Relaxed structures: FeCoNi2B2

Films of FeCoNi2B2 with (110) faces were cut to different thicknesses. Each has the bulk's composition, and bare surfaces. Indices refer to the conventional cell of the ordered crystal (Fmm2). The in-plane lattice was held at the bulk's, and all atoms relaxed.

FeCoNi2B2 (Fmm2), spin-polarized, relaxed in PBE (GPAW):
{"group": "Fmm2", "cell": {"a": 4.21, "b": 7.193, "c": 7.048}, "sites": [["B", "8b", 0.25, 0.25, 0.2484], ["Co", "4a", 0, 0, 0.6694], ["Fe", "4a", 0, 0, 0.3348], ["Ni", "8c", 0, 0.1682, 0.9995]]}

The (110) surface of FeCoNi2B2 (Fmm2), 3.6 Å film, spin-polarized, relaxed in PBE (GPAW):
12
Lattice="7.0478 0 0 0 4.1671 0 0 0 16.0342" pbc="T T F"
Ni 3.514 2.202 6.777
Fe 5.809 1.074 7.045
Co 1.282 1.065 7.105
B 1.872 3.218 7.231
B 5.145 3.208 7.273
Ni 7.046 3.096 7.941
Ni 3.522 0.109 8.093
B 1.621 4.164 8.761
B 5.396 4.154 8.803
Co 4.805 2.14 8.929
Fe 2.285 2.131 8.989
Ni 7.038 1.003 9.257

The (110) surface of FeCoNi2B2 (Fmm2), 5.4 Å film, spin-polarized, relaxed in PBE (GPAW):
18
Lattice="7.0478 0 0 0 4.1671 0 0 0 17.8481" pbc="T T F"
Ni 3.505 2.232 6.629
Fe 5.841 1.12 7.078
Co 1.246 1.075 7.176
B 5.196 3.233 7.237
B 1.818 3.259 7.229
Ni 3.543 0.141 7.707
Ni 7.03 3.193 8.118
B 1.724 0.053 8.924
B 5.301 0.053 8.924
Fe 2.357 2.137 8.924
Co 4.74 2.137 8.924
Ni 7.03 1.081 9.73
Ni 3.543 4.133 10.141
B 1.818 1.015 10.619
B 5.196 1.04 10.611
Co 1.246 3.198 10.672
Fe 5.841 3.153 10.77
Ni 3.505 2.042 11.22

The (110) surface of FeCoNi2B2 (Fmm2), 7.3 Å film, spin-polarized, relaxed in PBE (GPAW):
24
Lattice="7.0478 0 0 0 4.1671 0 0 0 19.662" pbc="T T F"
Ni 3.512 2.211 6.643
Fe 5.826 1.103 7.073
Co 1.262 1.084 7.176
B 1.838 3.237 7.222
B 5.174 3.2 7.252
Ni 3.536 0.125 7.738
Ni 7.036 3.174 8.031
B 1.748 0.028 8.907
B 5.278 0.029 8.914
Fe 2.362 2.135 8.96
Co 4.723 2.115 8.96
Ni 7.04 1.077 9.469
Ni 3.516 0.098 10.193
B 1.754 1.146 10.748
Co 1.199 3.228 10.702
Fe 5.886 3.207 10.702
B 5.272 1.147 10.755
Ni 3.512 2.168 11.631
Ni 0.012 1.05 11.924
B 1.651 2.142 12.41
B 5.362 2.105 12.44
Co 4.786 0.091 12.486
Fe 2.302 0.072 12.589
Ni 7.035 3.131 13.019
